Relaxed structures: YPt3

In YPt3, every Pt atom was replaced by Al, Ga or Pd. Each began in the structure of YPt3, and the atoms and the lattice relaxed within its symmetry.

YPt3 (Pm-3m), relaxed in r2SCAN (VASP):
{"group": "Pm-3m", "cell": {"a": 4.099}, "sites": [["Pt", "3c", 0, 0.5, 0.5], ["Y", "1a", 0, 0, 0]]}

YPt3 (Pm-3m), relaxed in SCAN (VASP):
{"group": "Pm-3m", "cell": {"a": 4.054}, "sites": [["Pt", "3c", 0, 0.5, 0.5], ["Y", "1a", 0, 0, 0]]}

YGa3 (Pm-3m), held on the lattice of YPt3, relaxed in r2SCAN (VASP):
{"group": "Pm-3m", "cell": {"a": 4.099}, "sites": [["Ga", "3c", 0, 0.5, 0.5], ["Y", "1a", 0, 0, 0]]}

YGa3 (Pm-3m), held on the lattice of YPt3, relaxed in PBEsol (VASP):
{"group": "Pm-3m", "cell": {"a": 4.06}, "sites": [["Ga", "3c", 0, 0.5, 0.5], ["Y", "1a", 0, 0, 0]]}

YGa3 (Pm-3m), held on the lattice of YPt3, relaxed in LDA (GPAW):
{"group": "Pm-3m", "cell": {"a": 4.028}, "sites": [["Ga", "3c", 0, 0.5, 0.5], ["Y", "1a", 0, 0, 0]]}
